Relaxed structures: Mg4ZnO5

In Mg4ZnO5, every Zn atom was replaced by Cu or Cd. Each began in the structure of Mg4ZnO5, and the atoms and the lattice relaxed within its symmetry.

Mg4CdO5 (I4/m), held on the lattice of Mg4ZnO5, relaxed in PBE:
{"group": "I4/m", "cell": {"a": 6.753, "c": 4.266}, "sites": [["Cd", "2b", 0, 0, 0.5], ["Mg", "8h", 0.1049, 0.6967, 0], ["O", "2a", 0, 0, 0], ["O", "8h", 0.1124, 0.6819, 0.5]]}
